Relaxed structures: Sc5In2N7

In Sc5In2N7, every In atom was replaced by Al or Ga. Each began in the structure of Sc5In2N7, and the atoms and the lattice relaxed within its symmetry.

Sc5In2N7 (C2/m), relaxed in PBE (VASP):
{"group": "C2/m", "cell": {"a": 10.714, "b": 3.236, "c": 9.732, "beta": 96.28}, "sites": [["In", "4i", 0.1432, 0, 0.5755], ["N", "2d", 0, 0.5, 0.5], ["N", "4i", 0.0683, 0, 0.794], ["N", "4i", 0.1444, 0.5, 0.0712], ["N", "4i", 0.2102, 0, 0.3485], ["Sc", "2a", 0, 0, 0], ["Sc", "4i", 0.0725, 0.5, 0.2827], ["Sc", "4i", 0.2134, 0.5, 0.8603]]}

Sc5Ga2N7 (C2/m), held on the lattice of Sc5In2N7, relaxed in PBE (VASP):
{"group": "C2/m", "cell": {"a": 10.714, "b": 3.236, "c": 9.732, "beta": 96.28}, "sites": [["Ga", "4i", 0.1487, 0, 0.5714], ["N", "2d", 0, 0.5, 0.5], ["N", "4i", 0.0702, 0, 0.7832], ["N", "4i", 0.144, 0.5, 0.0722], ["N", "4i", 0.2185, 0, 0.3652], ["Sc", "2a", 0, 0, 0], ["Sc", "4i", 0.068, 0.5, 0.2953], ["Sc", "4i", 0.2152, 0.5, 0.8549]]}
